Relaxed structures: BiSF

In BiSF, a fraction x of the Bi atoms was replaced by Sb. Every composition used one cell of 12 atoms with 4 of these sites, and the atoms and the lattice relaxed.

BiSF (Pnma), relaxed in SCAN+rVV10 (VASP):
{"group": "Pnma", "cell": {"a": 6.69, "b": 3.918, "c": 8.529}, "sites": [["Bi", "4c", 0.243, 0.25, 0.9107], ["F", "4c", 0.1333, 0.25, 0.5476], ["S", "4c", 0.0315, 0.25, 0.1744]]}

BiSF (Pnma), relaxed in r2SCAN+D3(BJ)-ATM+SOC (our DFT code):
{"group": "Pnma", "cell": {"a": 6.727, "b": 3.932, "c": 8.646}, "sites": [["Bi", "4c", 0.2404, 0.25, 0.916], ["F", "4c", 0.1356, 0.25, 0.5466], ["S", "4c", 0.0297, 0.25, 0.1726]]}

BiSF (Pnma), relaxed in HSE06+D3(BJ) (our DFT code):
{"group": "Pnma", "cell": {"a": 6.658, "b": 3.876, "c": 8.387}, "sites": [["Bi", "4c", 0.2432, 0.25, 0.9079], ["F", "4c", 0.1355, 0.25, 0.5482], ["S", "4c", 0.032, 0.25, 0.1742]]}

BiSF (Pnma), relaxed in LDA (CP2K):
{"group": "Pnma", "cell": {"a": 6.66, "b": 3.899, "c": 8.279}, "sites": [["Bi", "4c", 0.2447, 0.25, 0.9059], ["F", "4c", 0.1364, 0.25, 0.5548], ["S", "4c", 0.03, 0.25, 0.1774]]}

Bi3SbS4F4 (Pm), relaxed in rVV10 (our DFT code):
{"group": "Pm", "cell": {"a": 6.802, "b": 3.953, "c": 8.688, "beta": 90.06}, "sites": [["Bi", "1a", 0.2355, 0, 0.913], ["Bi", "1b", 0.24, 0.5, 0.4096], ["Bi", "1b", 0.75, 0.5, 0.0896], ["F", "1a", 0.1467, 0, 0.5479], ["F", "1a", 0.6391, 0, 0.9579], ["F", "1b", 0.3762, 0.5, 0.0513], ["F", "1b", 0.8706, 0.5, 0.4505], ["S", "1a", 0.0362, 0, 0.1787], ["S", "1a", 0.5331, 0, 0.3261], ["S", "1b", 0.4781, 0.5, 0.669], ["S", "1b", 0.972, 0.5, 0.8286], ["Sb", "1a", 0.7225, 0, 0.5778]]}

Bi3SbS4F4 (Pm), relaxed in HSE06+D3(BJ) (our DFT code):
{"group": "Pm", "cell": {"a": 6.677, "b": 3.85, "c": 8.396, "beta": 90.06}, "sites": [["Bi", "1a", 0.2315, 0, 0.9095], ["Bi", "1b", 0.2394, 0.5, 0.4055], ["Bi", "1b", 0.7485, 0.5, 0.0934], ["F", "1a", 0.1516, 0, 0.5481], ["F", "1a", 0.6426, 0, 0.9582], ["F", "1b", 0.3753, 0.5, 0.0533], ["F", "1b", 0.8703, 0.5, 0.4488], ["S", "1a", 0.0376, 0, 0.1787], ["S", "1a", 0.535, 0, 0.3263], ["S", "1b", 0.4782, 0.5, 0.6685], ["S", "1b", 0.97, 0.5, 0.8287], ["Sb", "1a", 0.7201, 0, 0.5811]]}

Bi3SbS4F4 (Pm), relaxed in LDA (CP2K):
{"group": "Pm", "cell": {"a": 6.662, "b": 3.87, "c": 8.277, "beta": 90.13}, "sites": [["Bi", "1a", 0.2371, 0, 0.9061], ["Bi", "1b", 0.2484, 0.5, 0.4061], ["Bi", "1b", 0.7525, 0.5, 0.0927], ["F", "1a", 0.1465, 0, 0.5561], ["F", "1a", 0.6383, 0, 0.9496], ["F", "1b", 0.3677, 0.5, 0.0582], ["F", "1b", 0.8621, 0.5, 0.4453], ["S", "1a", 0.0332, 0, 0.1799], ["S", "1a", 0.5325, 0, 0.3244], ["S", "1b", 0.4803, 0.5, 0.6744], ["S", "1b", 0.9704, 0.5, 0.822], ["Sb", "1a", 0.731, 0, 0.5851]]}

BiSbS2F2 (Pmn21), relaxed in rVV10 (our DFT code):
{"group": "Pmn2_1", "cell": {"a": 3.92, "b": 6.805, "c": 8.734}, "sites": [["Bi", "2a", 0, 0.4983, 0.5854], ["F", "2a", 0, 0.3897, 0.9488], ["F", "2a", 0, 0.8887, 0.5433], ["S", "2a", 0, 0.2761, 0.3268], ["S", "2a", 0, 0.779, 0.1714], ["Sb", "2a", 0, 0.9761, 0.9243]]}

BiSbS2F2 (Pmn21), relaxed in SCAN+rVV10 (VASP):
{"group": "Pmn2_1", "cell": {"a": 3.845, "b": 6.735, "c": 8.556}, "sites": [["Bi", "2a", 0, 0.4945, 0.5864], ["F", "2a", 0, 0.3906, 0.9478], ["F", "2a", 0, 0.8947, 0.5433], ["S", "2a", 0, 0.2755, 0.3265], ["S", "2a", 0, 0.7795, 0.1721], ["Sb", "2a", 0, 0.9772, 0.9239]]}

BiSbS2F2 (Pmn21), relaxed in r2SCAN+D3(BJ)-ATM+SOC (our DFT code):
{"group": "Pmn2_1", "cell": {"a": 3.85, "b": 6.798, "c": 8.674}, "sites": [["Bi", "2a", 0, 0.4916, 0.5818], ["F", "2a", 0, 0.3938, 0.9487], ["F", "2a", 0, 0.8981, 0.5429], ["S", "2a", 0, 0.2742, 0.329], ["S", "2a", 0, 0.7785, 0.1703], ["Sb", "2a", 0, 0.9732, 0.9273]]}

BiSbS2F2 (Pmn21), relaxed in HSE06+D3(BJ) (our DFT code):
{"group": "Pmn2_1", "cell": {"a": 3.812, "b": 6.713, "c": 8.423}, "sites": [["Bi", "2a", 0, 0.494, 0.5882], ["F", "2a", 0, 0.3965, 0.9468], ["F", "2a", 0, 0.8942, 0.5442], ["S", "2a", 0, 0.2753, 0.3266], ["S", "2a", 0, 0.7805, 0.1721], ["Sb", "2a", 0, 0.9746, 0.922]]}

BiSbS2F2 (Pmn21), relaxed in LDA (CP2K):
{"group": "Pmn2_1", "cell": {"a": 3.838, "b": 6.655, "c": 8.286}, "sites": [["Bi", "2a", 0, 0.4928, 0.5925], ["F", "2a", 0, 0.394, 0.9404], ["F", "2a", 0, 0.8898, 0.5498], ["S", "2a", 0, 0.2722, 0.3232], ["S", "2a", 0, 0.7825, 0.1767], ["Sb", "2a", 0, 0.9836, 0.9173]]}

BiSb3S4F4 (Pm), unstable to distortion according to a learned potential, relaxed in rVV10 (our DFT code):
{"group": "Pm", "cell": {"a": 6.825, "b": 3.886, "c": 8.751, "beta": 90.3}, "sites": [["Bi", "1a", 0.2489, 0, 0.915], ["F", "1a", 0.1422, 0, 0.5506], ["F", "1a", 0.6318, 0, 0.9515], ["F", "1b", 0.3563, 0.5, 0.0486], ["F", "1b", 0.8487, 0.5, 0.4571], ["S", "1a", 0.0239, 0, 0.1709], ["S", "1a", 0.5218, 0, 0.3329], ["S", "1b", 0.4733, 0.5, 0.6724], ["S", "1b", 0.967, 0.5, 0.8252], ["Sb", "1a", 0.7363, 0, 0.5765], ["Sb", "1b", 0.2708, 0.5, 0.4252], ["Sb", "1b", 0.779, 0.5, 0.0741]]}

BiSb3S4F4 (Pm), unstable to distortion according to a learned potential, relaxed in HSE06+D3(BJ) (our DFT code):
{"group": "Pm", "cell": {"a": 6.749, "b": 3.778, "c": 8.438, "beta": 90.35}, "sites": [["Bi", "1a", 0.2436, 0, 0.9131], ["F", "1a", 0.153, 0, 0.5538], ["F", "1a", 0.639, 0, 0.95], ["F", "1b", 0.3508, 0.5, 0.05], ["F", "1b", 0.8418, 0.5, 0.4553], ["S", "1a", 0.0235, 0, 0.1715], ["S", "1a", 0.5214, 0, 0.3319], ["S", "1b", 0.4747, 0.5, 0.6727], ["S", "1b", 0.9661, 0.5, 0.8244], ["Sb", "1a", 0.7317, 0, 0.5779], ["Sb", "1b", 0.2739, 0.5, 0.4235], ["Sb", "1b", 0.7806, 0.5, 0.0759]]}

BiSb3S4F4 (Pm), unstable to distortion according to a learned potential, relaxed in LDA (CP2K):
{"group": "Pm", "cell": {"a": 6.66, "b": 3.806, "c": 8.288, "beta": 90.28}, "sites": [["Bi", "1a", 0.2442, 0, 0.9092], ["F", "1a", 0.1462, 0, 0.5577], ["F", "1a", 0.6377, 0, 0.946], ["F", "1b", 0.3555, 0.5, 0.0561], ["F", "1b", 0.8498, 0.5, 0.4495], ["S", "1a", 0.0228, 0, 0.1775], ["S", "1a", 0.5231, 0, 0.3259], ["S", "1b", 0.4754, 0.5, 0.6753], ["S", "1b", 0.9651, 0.5, 0.8213], ["Sb", "1a", 0.7384, 0, 0.5826], ["Sb", "1b", 0.2696, 0.5, 0.4163], ["Sb", "1b", 0.7723, 0.5, 0.0825]]}

SbSF (Pnma), unstable to distortion according to a learned potential, relaxed in r2SCAN+D3(BJ) (our DFT code):
{"group": "Pnma", "cell": {"a": 6.893, "b": 3.766, "c": 8.66}, "sites": [["F", "4c", 0.158, 0.25, 0.5493], ["S", "4c", 0.0224, 0.25, 0.1698], ["Sb", "4c", 0.2239, 0.25, 0.9295]]}

SbSF (Pnma), unstable to distortion according to a learned potential, relaxed in rVV10 (our DFT code):
{"group": "Pnma", "cell": {"a": 6.867, "b": 3.846, "c": 8.775}, "sites": [["F", "4c", 0.1478, 0.25, 0.5477], ["S", "4c", 0.0246, 0.25, 0.1706], ["Sb", "4c", 0.2291, 0.25, 0.9267]]}

SbSF (Pnma), unstable to distortion according to a learned potential, relaxed in SCAN+rVV10 (VASP):
{"group": "Pnma", "cell": {"a": 6.81, "b": 3.769, "c": 8.599}, "sites": [["F", "4c", 0.1532, 0.25, 0.5482], ["S", "4c", 0.024, 0.25, 0.171], ["Sb", "4c", 0.228, 0.25, 0.9268]]}

SbSF (Pnma), unstable to distortion according to a learned potential, relaxed in r2SCAN+D3(BJ)-ATM+SOC (our DFT code):
{"group": "Pnma", "cell": {"a": 6.911, "b": 3.767, "c": 8.71}, "sites": [["F", "4c", 0.1585, 0.25, 0.5489], ["S", "4c", 0.0224, 0.25, 0.1689], ["Sb", "4c", 0.2233, 0.25, 0.9303]]}

SbSF (Pnma), unstable to distortion according to a learned potential, relaxed in HSE06+D3(BJ) (our DFT code):
{"group": "Pnma", "cell": {"a": 6.812, "b": 3.737, "c": 8.47}, "sites": [["F", "4c", 0.1568, 0.25, 0.5497], ["S", "4c", 0.0243, 0.25, 0.1711], ["Sb", "4c", 0.2248, 0.25, 0.9252]]}

SbSF (Pnma), unstable to distortion according to a learned potential, relaxed in LDA (CP2K):
{"group": "Pnma", "cell": {"a": 6.66, "b": 3.771, "c": 8.303}, "sites": [["F", "4c", 0.1472, 0.25, 0.5543], ["S", "4c", 0.0254, 0.25, 0.1759], ["Sb", "4c", 0.2318, 0.25, 0.9185]]}
